Relaxed structures: HfSiO4

In HfSiO4, every O atom was replaced by S or Se. Each began in the structure of HfSiO4, and the atoms and the lattice relaxed within its symmetry.

HfSiO4 (I41/amd), relaxed in BEEF-vdW (VASP):
{"group": "I4_1/amd", "origin": 2, "cell": {"a": 6.619, "c": 6.023}, "sites": [["Hf", "4b", 0, 0.25, 0.375], ["O", "16h", 0, 0.0653, 0.6945], ["Si", "4a", 0, 0.25, 0.875]]}

HfSiO4 (I41/amd), relaxed in HSE03 (VASP):
{"group": "I4_1/amd", "origin": 2, "cell": {"a": 6.562, "c": 5.949}, "sites": [["Hf", "4b", 0, 0.25, 0.375], ["O", "16h", 0, 0.0654, 0.6937], ["Si", "4a", 0, 0.25, 0.875]]}

HfSiS4 (I41/amd), relaxed in r2SCAN (our DFT code):
{"group": "I4_1/amd", "origin": 2, "cell": {"a": 8.245, "c": 7.368}, "sites": [["Hf", "4b", 0, 0.25, 0.375], ["S", "16h", 0, 0.0678, 0.6728], ["Si", "4a", 0, 0.25, 0.875]]}

HfSiS4 (I41/amd), relaxed in BEEF-vdW (VASP):
{"group": "I4_1/amd", "origin": 2, "cell": {"a": 8.282, "c": 7.391}, "sites": [["Hf", "4b", 0, 0.25, 0.375], ["S", "16h", 0, 0.0679, 0.6725], ["Si", "4a", 0, 0.25, 0.875]]}

HfSiS4 (I41/amd), relaxed in r2SCAN+D3(BJ) (our DFT code):
{"group": "I4_1/amd", "origin": 2, "cell": {"a": 8.198, "c": 7.353}, "sites": [["Hf", "4b", 0, 0.25, 0.375], ["S", "16h", 0, 0.0673, 0.6729], ["Si", "4a", 0, 0.25, 0.875]]}

HfSiS4 (I41/amd), relaxed in HSE03 (VASP):
{"group": "I4_1/amd", "origin": 2, "cell": {"a": 8.225, "c": 7.331}, "sites": [["Hf", "4b", 0, 0.25, 0.375], ["S", "16h", 0, 0.0683, 0.6714], ["Si", "4a", 0, 0.25, 0.875]]}

HfSiS4 (I41/amd), relaxed in HSE06 (VASP):
{"group": "I4_1/amd", "origin": 2, "cell": {"a": 8.22, "c": 7.327}, "sites": [["Hf", "4b", 0, 0.25, 0.375], ["S", "16h", 0, 0.0683, 0.6715], ["Si", "4a", 0, 0.25, 0.875]]}

HfSiSe4 (I41/amd), unstable to distortion according to a learned potential, relaxed in BEEF-vdW (VASP):
{"group": "I4_1/amd", "origin": 2, "cell": {"a": 8.742, "c": 7.908}, "sites": [["Hf", "4b", 0, 0.25, 0.375], ["Se", "16h", 0, 0.0667, 0.6682], ["Si", "4a", 0, 0.25, 0.875]]}

HfSiSe4 (I41/amd), unstable to distortion according to a learned potential, relaxed in r2SCAN+D3(BJ) (our DFT code):
{"group": "I4_1/amd", "origin": 2, "cell": {"a": 8.615, "c": 7.824}, "sites": [["Hf", "4b", 0, 0.25, 0.375], ["Se", "16h", 0, 0.0663, 0.6693], ["Si", "4a", 0, 0.25, 0.875]]}

HfSiSe4 (I41/amd), unstable to distortion according to a learned potential, relaxed in HSE06 (VASP):
{"group": "I4_1/amd", "origin": 2, "cell": {"a": 8.642, "c": 7.803}, "sites": [["Hf", "4b", 0, 0.25, 0.375], ["Se", "16h", 0, 0.0672, 0.668], ["Si", "4a", 0, 0.25, 0.875]]}
